Relaxed structures: HfN

In HfN, a fraction x of the Hf atoms was replaced by Sc. Every composition used one cell of 8 atoms with 4 of these sites, and the atoms and the lattice relaxed.

Hf3ScN4 (Pm-3m), relaxed in PBEsol (VASP):
{"group": "Pm-3m", "cell": {"a": 4.481}, "sites": [["Hf", "3c", 0, 0.5, 0.5], ["N", "1b", 0.5, 0.5, 0.5], ["N", "3d", 0, 0, 0.5], ["Sc", "1a", 0, 0, 0]]}

HfScN2 (P4/mmm), relaxed in PBEsol (VASP):
{"group": "P4/mmm", "cell": {"a": 3.166, "c": 4.465}, "sites": [["Hf", "1d", 0.5, 0.5, 0.5], ["N", "1b", 0, 0, 0.5], ["N", "1c", 0.5, 0.5, 0], ["Sc", "1a", 0, 0, 0]]}
